Relaxed structures: Ge3N4

Biaxial strain was applied to Ge3N4 in the (0001) plane. Positive strain is tensile. The atoms and the rest of the lattice relaxed, so that the only stress is the imposed one.

Ge3N4 (P31c), -0.5% biaxial strain in the (0001) plane, relaxed in LDA:
{"group": "P31c", "cell": {"a": 8.124, "c": 5.924}, "sites": [["Ge", "6c", 0.0819, 0.5096, 0.7271], ["Ge", "6c", 0.0845, 0.8311, 0.0236], ["N", "2a", 0, 0, 0.025], ["N", "2b", "1/3", "2/3", 0.666], ["N", "6c", 0.0027, 0.6823, 0.7703], ["N", "6c", 0.0438, 0.3868, 0.9986]]}

Ge3N4 (P31c), +0.5% biaxial strain in the (0001) plane, relaxed in LDA:
{"group": "P31c", "cell": {"a": 8.206, "c": 5.884}, "sites": [["Ge", "6c", 0.0831, 0.5116, 0.7267], ["Ge", "6c", 0.0863, 0.8332, 0.0241], ["N", "2a", 0, 0, 0.025], ["N", "2b", "1/3", "2/3", 0.6668], ["N", "6c", 0.0057, 0.6846, 0.7694], ["N", "6c", 0.044, 0.3875, 0.9992]]}

Ge3N4 (P31c), +1% biaxial strain in the (0001) plane, relaxed in LDA:
{"group": "P31c", "cell": {"a": 8.246, "c": 5.865}, "sites": [["Ge", "6c", 0.0837, 0.5125, 0.7265], ["Ge", "6c", 0.0871, 0.8341, 0.0242], ["N", "2a", 0, 0, 0.0253], ["N", "2b", "1/3", "2/3", 0.6677], ["N", "6c", 0.007, 0.6855, 0.7688], ["N", "6c", 0.0439, 0.3875, 0.9995]]}

Ge3N4 (P31c), +1% biaxial strain in the (0001) plane, other dimensions held, relaxed in LDA:
{"group": "P31c", "cell": {"a": 8.246, "c": 5.903}, "sites": [["Ge", "6c", 0.0833, 0.5119, 0.7273], ["Ge", "6c", 0.0866, 0.8336, 0.0235], ["N", "2a", 0, 0, 0.0245], ["N", "2b", "1/3", "2/3", 0.6699], ["N", "6c", 0.0073, 0.686, 0.768], ["N", "6c", 0.0437, 0.3874, 0.9997]]}
